Tetragonal LaPdNiP2 from first principles

LaPdNiP2 was derived from LaRhNiP2 (I-4m2) by replacing Rh by Pd.

Structure relaxed by PBEsol in our DFT code. Relaxed separately: the hybrid HSE06 (our DFT code).

Computing times, on virtual CPUs of a shared AMD EPYC server
Method | k-points | One run
PBEsol (our DFT code) | 10×10×10 | 56 s on 1 CPU
r2SCAN (our DFT code) | 10×10×10 | 59 s on 1 CPU
r2SCAN-L (VASP) | 10×10×10 | not given
HSE06 (our DFT code) | 8×8×8 | 54 s on 4 CPUs
PBEsol+DMFT (w2dynamics) | 12×12×12 | not given
One run is the wall time to compute the 5-atom cell from scratch, at fixed geometry with those k-points, plus any analysis of its bands, orbitals and charges, which differs between methods. DMFT's k-points and times are for primitive cells, which can have fewer atoms, and one run covers its bands and all the iterations of its loop.

The properties listed below are for a state with no moment on Ni. The formation energy's elemental references include orthorhombic P. The plasma energy is the unscreened one, from the bands' slopes on the Fermi surface, which was sampled on a fine grid of its own, and not on the k-mesh. It is not the plasmon's energy, which is shifted by transitions between bands. Among metals that have been measured, Drude fits to optical data mostly come within 10% of such values for simple and noble metals. They are up to about 40% lower for transition metals and their compounds, and lower still for strongly correlated ones. The mean over directions is a root mean square. The resistivity is only the part that phonons cause in a perfect, ordered crystal, by the Boltzmann equation with harmonic phonons and no thermal expansion. In tests, half of 74 compounds measured 1.1 to 2 times r2SCAN's value, or 1.2 to 2.1 times PBEsol's, in part from their defects. A quarter measured more, carbides often several times as much, and a few about a third less than was computed. The mean over directions is the inverse of the mean conductivity, and is near a polycrystal's value. HSE06 tends to make a metal's bands too wide and its moments too large, so a GGA is often nearer to measurement.

Formation energy (eV/atom): PBEsol gives −1.038, HSE06 gives −1.105
Volume per atom (Å³): PBEsol gives 16.04, HSE06 gives 16.32
Resistivity from phonons at 300 K (mean over directions), in μΩ cm: PBEsol gives 27.1
Drude plasma energy (mean over directions), in eV: PBEsol gives 4.02

It has no band gap in PBEsol. It has none in HSE06 either. r2SCAN in our DFT code disagrees on the resistivity from phonons at 300 K (mean over directions), giving 36.2 μΩ cm. Dynamical mean-field theory (PBEsol+DMFT in w2dynamics; U = 8.5 eV and J = 0.93 eV on Ni d; a static U of 2 eV on P p; no 4f states) describes the paramagnet at 600 K. Such results depend on U and J, and some true Mott insulators stay metals. The paramagnet is a Fermi liquid. It has a mass enhancement of 1.1 and no large unscreened d moment.

At 0 K, PBEsol finds no imaginary vibration in a supercell of 320 atoms.

The crystal is tetragonal (I-4m2). Its primitive cell in extended XYZ format, in Å:
5
Lattice="-4.0693 0 0 0 4.0693 0 2.0347 -2.0347 -4.8438" pbc="T T T"
P -2.035 2.035 -1.168
P 0 0 -3.676
Ni 0 2.035 -2.422
Pd -2.035 0 -2.422
La 0 0 0